Relaxed structures: TiSnSe4

The Ti and Sn atoms of TiSnSe4 were arranged in different patterns on the sites that they share. All patterns used one cell of 24 atoms with 8 of these sites, and the atoms and the lattice relaxed.

TiSnSe4 (P3m1), P3m1 order with 0% unlike pairs, relaxed in rVV10:
{"group": "P3m1", "cell": {"a": 3.767, "c": 12.284}, "sites": [["Se", "1a", 0, 0, 0.0119], ["Se", "1a", 0, 0, 0.4934], ["Se", "1b", "1/3", "2/3", 0.2537], ["Se", "1c", "2/3", "1/3", 0.7416], ["Sn", "1b", "1/3", "2/3", 0.8765], ["Ti", "1c", "2/3", "1/3", 0.373]]}

TiSnSe4 (Pmc21), relaxed in rVV10:
{"group": "Pmc2_1", "cell": {"a": 3.701, "b": 6.761, "c": 12.108}, "sites": [["Se", "2a", 0, 0.0137, 0.0049], ["Se", "2a", 0, 0.3156, 0.7511], ["Se", "2b", 0.5, 0.1518, 0.2513], ["Se", "2b", 0.5, 0.4628, 0.0115], ["Sn", "2a", 0, 0.3357, 0.3862], ["Ti", "2b", 0.5, 0.163, 0.8724]]}
